Relaxed structures: As2S3

The amount of Ge in As2S3 was varied, by putting it in place of one As atom (5-fold site) in cells of 40 and 20 atoms. In each cell the atoms and the lattice relaxed.

Ge substituting for As (5-fold site) in As2S3 (Pnma), 6.25% Ge, spin-polarized, relaxed in r2SCAN+D3(BJ) (doubtful: the cells may differ in a second way, such as a distortion that only some of them made, so their differences needn't come from the stated change):
40
Lattice="0 -7.035 0 11.225 0 -0.0463 -0.043 3.5175 11.1754" pbc="T T T"
As 7.07 -4.379 0.387
As 7.07 -0.897 0.387
S 1.545 -4.397 0.699
S 1.545 -0.879 0.699
S 4.968 -4.369 1.22
S 4.968 -0.908 1.22
As 0.612 -2.638 1.882
As 0.629 -6.156 1.966
S 7.842 -2.638 2.046
S 7.83 -6.156 2.09
S 2.217 -2.638 3.505
S 2.31 0.879 3.531
As 6.169 -2.638 3.612
As 6.156 0.879 3.617
S 10.617 -4.4 4.151
S 10.617 -0.877 4.151
S 7.05 -4.389 4.867
S 7.05 -0.887 4.867
As 1.448 -4.392 5.138
As 1.448 -0.884 5.138
As 9.858 0.879 5.554
S 4.086 -2.638 6.297
S 4.106 0.879 6.267
As 9.559 -2.638 6.383
S 0.54 0.879 6.778
S 0.533 -2.638 6.958
As 4.982 -4.403 7.54
As 4.982 -0.873 7.54
S 8.883 -4.386 7.744
S 8.883 -0.89 7.744
S 3.294 -0.849 9.083
S 3.294 2.608 9.083
As 10.596 -0.887 9.234
As 10.596 2.646 9.234
S 6.157 -2.638 9.814
S 6.319 0.879 9.792
S 9.723 0.879 10.484
S 9.788 -2.638 10.553
Ge 4.205 0.879 10.625
As 4.094 -2.638 10.704

Ge substituting for As (5-fold site) in As2S3 (Pnma), 6.25% Ge, spin-polarized, relaxed in rVV10 (doubtful: the cells may differ in a second way, such as a distortion that only some of them made, so their differences needn't come from the stated change):
40
Lattice="0 -7.2377 0 11.3918 0 -0.0302 -0.0282 3.6189 11.0382" pbc="T T T"
As 7.183 -4.503 0.403
As 7.183 -0.925 0.403
S 1.533 -4.521 0.634
S 1.533 -0.908 0.634
S 5.061 -4.507 1.31
S 5.061 -0.921 1.31
As 0.585 -2.714 1.833
As 0.587 -6.333 1.92
S 8.013 -2.714 2.046
S 8.001 -6.333 2.087
S 2.296 -2.714 3.45
S 2.37 0.905 3.467
As 6.245 -2.714 3.603
As 6.244 0.905 3.61
S 10.783 -4.54 4.094
S 10.783 -0.888 4.094
S 7.16 -4.516 4.879
S 7.16 -0.912 4.879
As 1.496 -4.521 5.072
As 1.496 -0.907 5.072
As 9.98 0.905 5.63
S 4.194 -2.714 6.143
S 4.192 0.905 6.142
As 9.729 -2.714 6.232
S 0.569 0.905 6.81
S 0.543 -2.714 6.948
As 5.11 -4.529 7.416
As 5.11 -0.899 7.416
S 8.999 -4.511 7.641
S 8.999 -0.918 7.641
S 3.317 -0.894 8.938
S 3.317 2.703 8.938
As 10.788 -0.911 9.139
As 10.788 2.721 9.139
S 6.246 -2.714 9.617
S 6.403 0.905 9.62
S 9.888 0.905 10.414
As 4.124 -2.714 10.495
S 9.936 -2.714 10.469
Ge 4.266 0.905 10.571

Ge substituting for As (5-fold site) in As2S3 (Pnma), 12.5% Ge, relaxed in r2SCAN+D3(BJ):
20
Lattice="0 3.4799 0 -0.0053 0 11.1549 11.2512 0 -0.0063" pbc="T T T"
As 7.059 2.61 0.356
S 1.524 2.61 0.698
S 4.946 2.61 1.21
As 0.607 0.87 1.948
S 7.847 0.87 2.079
S 2.276 0.87 3.505
As 6.213 0.87 3.645
S 10.64 2.61 4.275
S 7.101 2.61 4.913
As 1.462 2.61 5.14
As 9.783 0.87 6.047
S 4.115 0.87 6.275
S 0.605 0.87 6.909
As 4.999 2.61 7.549
S 8.983 2.61 7.692
S 3.299 2.61 9.101
As 10.673 2.61 9.228
S 6.318 0.87 9.764
S 9.797 0.87 10.505
Ge 4.21 0.87 10.645

Ge substituting for As (5-fold site) in As2S3 (Pnma), 12.5% Ge, relaxed in rVV10:
20
Lattice="0 3.5836 0 -0.0126 0 11.0411 11.4407 0 -0.0134" pbc="T T T"
As 7.183 2.688 0.355
S 1.521 2.688 0.639
S 5.052 2.688 1.284
As 0.57 0.896 1.901
S 8.027 0.896 2.068
S 2.342 0.896 3.45
As 6.304 0.896 3.626
S 10.831 2.688 4.152
S 7.212 2.688 4.919
As 1.496 2.688 5.067
As 9.933 0.896 6.004
S 4.203 0.896 6.135
S 0.596 0.896 6.922
As 5.113 2.688 7.425
S 9.092 2.688 7.629
S 3.319 2.688 8.96
As 10.873 2.688 9.164
S 6.404 0.896 9.596
Ge 4.248 0.896 10.526
S 9.96 0.896 10.453
